Crystal record: FePdSb (P4/nmm)

This crystal was built from FePdP (P4/nmm) by replacing P by Sb.

VASP relaxed the cell in r2SCAN, with PBE PAW potentials (Fe, Pd, Sb), a 450 eV cutoff, Gaussian smearing of 0.1 eV. That geometry also served for the hybrid HSE06 (our DFT code). A copy was also relaxed with PBEsol (VASP).

Computing times, on virtual CPUs of a shared AMD EPYC server
Method | k-points | One run
r2SCAN (VASP) | 10×10×6 | not given
PBEsol (VASP) | 10×10×6 | not given
r2SCAN+SOC (VASP) | 10×10×6 | not given
revTPSS (VASP) | 10×10×6 | not given
HSE06 (our DFT code) | 8×8×5 | 83 s on 8 CPUs
HSE12s (our DFT code) | 8×8×5 | 88 s on 8 CPUs
PBEsol+DMFT (w2dynamics) | 10×10×6 | not given
One run is the wall time to compute the 6-atom cell from scratch, at fixed geometry with those k-points, plus any analysis of its bands, orbitals and charges, which differs between methods. DMFT's k-points and times are for primitive cells, which can have fewer atoms, and one run covers its bands and all the iterations of its loop.

r2SCAN tends to overstate a metal's moments. Optical values are for the mean permittivity over polarisations, from direct transitions, broadened by 0.1 eV or more, and lack excitons, local fields and phonons. They have a k-mesh of their own (16×16×10), which can leave them a few per cent off. Free electrons have Gaussian fillings of 0.2 eV here, and an assumed damping of 0.1 eV. In tests on known metals, the reflectance of orange or red light was typically 5 points off, but up to 30 in coloured ones such as copper and gold. HSE06 tends to make a metal's bands too wide and its moments too large, so a GGA is often nearer to measurement. Bulk FePdSb was computed with parallel spins. At its relaxed geometry under PBEsol, the lower of two antiparallel starts ends within 15 meV per magnetic atom, so the true order is left open. That test may not hold for r2SCAN, which finds much larger moments.

The crystal is tetragonal (P4/nmm). Its primitive cell in fractional coordinates:
a, b, c = 3.912, 3.912, 6.695 Å; α, β, γ = 90°, 90°, 90°
Sb 0.5 0 0.7001
Sb 0 0.5 0.2999
Fe 0 0 0
Fe 0.5 0.5 0
Pd 0.5 0 0.2868
Pd 0 0.5 0.7132

Property | r2SCAN | HSE06 | PBEsol
Formation energy (eV/atom) | −0.157 | n/a | −0.156
Spin moment per atom (μB) | 0.95 | 1.08 | 0.79
Volume per atom (Å³) | 17.08 | n/a | 16.31
Reflectance at 589 nm (%) | 53.5 | n/a | 51.0
Refractive index at 589 nm | 2.56 | n/a | 2.74

It has no band gap in r2SCAN, and the states at the Fermi level are mainly Fe d and Pd d. It has none in HSE06 or HSE12s either. r2SCAN-L in the program VASP has no result, as it failed a test of convergence. Dynamical mean-field theory (PBEsol+DMFT in w2dynamics; U = 6.6 eV and J = 0.82 eV on Fe d; U = 5.1 eV and J = 0.7 eV on Pd d; a static U of 2 eV on Sb p) describes the paramagnet at 600 K. Such results depend on U and J, and some true Mott insulators stay metals. The paramagnet is a bad metal, in which d electrons of Fe scatter too strongly to form quasiparticles, so it has no mass enhancement. It has unscreened d moments of up to 2.3 μB.

At 0 K, PBEsol finds no imaginary vibration at the zone centre, though the machine-learned potential PET-OMat-S finds it unstable, with imaginary vibration in a supercell of 48 atoms (down to 25i cm⁻¹).